ZrSiC2 (R3m)

ZrSiC2 was modelled from TiSiC2 (R3m; itself made from SiC by substitution) by replacing Ti by Zr.

How was it computed?
The geometry is from PBE (Quantum ESPRESSO, 45 Ry cutoff) under symmetry constraints. Values from the machine-learned potential PET-OMat-S follow a separate relaxation.

Computing times, on virtual CPUs of a shared server
Method | k-points | One run
PBE (Quantum ESPRESSO) | 14×14×14 | 2.3 min on 2 CPUs
PET-OMat-S | n/a | under 1 s on 1 CPU
One run is the wall time to compute the 4-atom cell from scratch, at fixed geometry with those k-points, plus any analysis of its bands, orbitals and charges, which differs between methods.

The formation energy's elemental references include diamond-cubic C. In PBE, the conduction edge lies off the points of symmetry and was only roughly located, which at times puts the electron mass 10% or more off. In PBE, the valence edge lies off the points of symmetry and was only roughly located, which at times puts the hole mass 10% or more off.

Where are the atoms?
data_ZrSiC2
_symmetry_space_group_name_H-M 'R3m'
_symmetry_Int_Tables_number 160
_cell_length_a 3.313
_cell_length_b 3.313
_cell_length_c 16.972
_cell_angle_alpha 90
_cell_angle_beta 90
_cell_angle_gamma 120
loop_
_atom_site_label
_atom_site_fract_x
_atom_site_fract_y
_atom_site_fract_z
C1 0 0 0.9884
C2 0 0 0.5092
Si1 0 0 0.8762
Zr1 0 0 0.3761

Zr has 4 C at 2.12 to 2.26 Å; Si has 4 C at 1.90 to 2.00 Å.

What does the calculation predict?
Property | PBE | PET-OMat-S
Band gap (eV) | 1.01 | n/a
Formation energy (eV/atom) | −0.006 | 0.032
Volume per atom (Å³) | 13.44 | 13.56
Bulk modulus (GPa) | n/a | 153
Harmonic-mean electron mass (m_e) | 0.485 | n/a
Harmonic-mean hole mass (m_e) | 0.82 | n/a

In PBE the gap is nearly direct; the valence edge is mainly C p; the conduction edge is mainly Zr d.

What is known of its stability?
At 0 K, PET-OMat-S finds no imaginary vibration in a supercell of 16 atoms.